Relaxed structures: Mn2Sn

In Mn2Sn, the spins of the Mn atoms were started parallel, alternating in sign from one plane of Mn to the next, or absent. The atoms, the lattice and the sizes of the moments relaxed in each state.

Mn2Sn (P-62m), spins ferromagnetic, relaxed in PBEsol (VASP):
{"group": "P-62m", "cell": {"a": 7.327, "c": 3.064}, "sites": [["Mn", "3f", 0, 0.627, 0], ["Mn", "3g", 0, 0.2906, 0.5], ["Sn", "1a", 0, 0, 0], ["Sn", "2d", "1/3", "2/3", 0.5]]}

Mn2Sn (P-62m), spins alternating (0001) planes, relaxed in PBEsol (VASP):
{"group": "P-62m", "cell": {"a": 7.46, "c": 2.942}, "sites": [["Mn", "3f", 0, 0.6341, 0], ["Mn", "3g", 0, 0.3007, 0.5], ["Sn", "1a", 0, 0, 0], ["Sn", "2d", "1/3", "2/3", 0.5]]}

Mn2Sn (P-62m), no spin, relaxed in PBEsol (VASP):
{"group": "P-62m", "cell": {"a": 7.174, "c": 2.776}, "sites": [["Mn", "3f", 0, 0.6391, 0], ["Mn", "3g", 0, 0.3073, 0.5], ["Sn", "1a", 0, 0, 0], ["Sn", "2d", "1/3", "2/3", 0.5]]}
